Crystal record: HfZr5N6 (P2/m)

The starting structure is that of ZrN (Fm-3m), with 1/6 of the Zr replaced by Hf in one ordered arrangement.

Method
The geometry is from PBEsol (420 eV cutoff) under symmetry constraints. Values from the machine-learned potential PET-OMat-S follow a separate relaxation.

Computing times, on virtual CPUs of a shared Intel Xeon (Granite Rapids) server
Method | k-points | One run
PBEsol | 6×11×4 | 2 min on 1 CPU
r2SCAN | 6×11×4 | 2.4 min on 2 CPUs
PET-OMat-S | n/a | under 1 s on 1 CPU
One run is the wall time to compute the 12-atom cell from scratch, at fixed geometry with those k-points, plus any analysis of its bands, orbitals and charges, which differs between methods.

The density of states is a broadened average over interpolated bands, and can be 20% or more from the value at the Fermi level itself.

Properties
Property | Method and value
Formation energy (eV/atom) | PBEsol gives −1.928, PET-OMat-S gives −1.819
Volume per atom (Å³) | PBEsol gives 11.73, PET-OMat-S gives 12.06
Bulk modulus (GPa) | PBEsol gives 271, PET-OMat-S gives 239
Density of states within 0.4 eV of E_F (states/eV per atom) | PBEsol gives 0.32
Shear modulus (GPa) | PBEsol gives 160, PET-OMat-S gives 130
Highest phonon at Γ (cm⁻¹) | PBEsol gives 520, PET-OMat-S gives 495

It has no band gap in PBEsol, and the states at the Fermi level are mainly Zr d and N p.

Stability
At 0 K, PBEsol finds no imaginary vibration at the zone centre.

Structure
data_HfZr5N6
_symmetry_space_group_name_H-M 'P2/m'
_symmetry_Int_Tables_number 10
_cell_length_a 5.566
_cell_length_b 3.212
_cell_length_c 7.872
_cell_angle_alpha 90
_cell_angle_beta 90.01
_cell_angle_gamma 90
loop_
_atom_site_label
_atom_site_fract_x
_atom_site_fract_y
_atom_site_fract_z
N1 0.3288 0 0.6646
N2 0.1622 0.5 0.3371
N3 0 0 0
N4 0.5 0.5 0
Zr1 0.8324 0.5 0.1659
Zr2 0.3344 0 0.1668
Zr3 0.5 0.5 0.5
Hf1 0 0 0.5